Computed properties of TeSe3O8 (C2)

TeSe3O8 was modelled from TeO2 (P41212) by replacing 75% of the Te by Se in an ordered pattern.

The geometry is from r2SCAN (our DFT code, 500 eV cutoff) under symmetry constraints. Single-point runs followed with the hybrid HSE06 (VASP). Values from PBEsol (our DFT code) and MS-B86bl (VASP) follow a separate relaxation.

Computing times, on virtual CPUs of a shared AMD EPYC server
Method | k-points | One run
r2SCAN (our DFT code) | 6×6×4 | 98 s on 1 CPU
PBEsol (our DFT code) | 6×6×4 | 51 s on 1 CPU
r2SCAN+D3(BJ)-ATM (our DFT code) | 6×6×4 | 50 s on 1 CPU
MS-B86bl (VASP) | 6×6×4 | not given
HSE06 (VASP) | 3×3×2 | not given
One run is the wall time to compute the 12-atom cell from scratch, at fixed geometry with those k-points, plus any analysis of its bands, orbitals and charges, which differs between methods.

Spin-orbit coupling is left out of the properties listed below, though the crystal holds Te. MS-B86bl is a meta-GGA “made simple”, meant for molecules on metals. MS-B86bl typically makes a semiconductor's gap 0.8 eV too narrow.

The crystal is monoclinic, C2 (No. 5), with a = 7.035 Å, b = 6.874 Å, c = 7.211 Å, β = 92.1°. Its sites are O 4c (0.290, 0.441, 0.418), 4c (0.083, 0.293, 0.687), 4c (0.306, 0.549, 0.056), 4c (0.464, 0.180, 0.185); Se 4c (0.064, 0.028, 0.748), 2a (0, 0.543, 0); Te 2b (0, 0.475, 1/2). Te has 4 O at 1.91 to 2.16 Å.

Property | Method and value
Band gap (eV) | r2SCAN gives 3.21, HSE06 gives 4.06, PBEsol gives 2.72, MS-B86bl gives 2.80
Formation energy (eV/atom) | r2SCAN gives −0.761, PBEsol gives −0.819, MS-B86bl gives −0.626
Volume per atom (Å³) | r2SCAN gives 14.52, PBEsol gives 14.16, MS-B86bl gives 16.12
Mean static permittivity | PBEsol gives 46.3
Bulk modulus (GPa) | PBEsol gives 30
Harmonic-mean electron mass (m_e) | PBEsol gives 0.958, MS-B86bl gives 1.066
Harmonic-mean hole mass (m_e) | r2SCAN gives 2.46, MS-B86bl gives 4.85

In r2SCAN the gap is indirect; the valence edge is mainly O p; the conduction edge is mainly Se p and Te p.

At 0 K, r2SCAN finds it unstable, with imaginary vibration at the zone centre (down to 32i cm⁻¹), though PBEsol finds no imaginary vibration at the zone centre.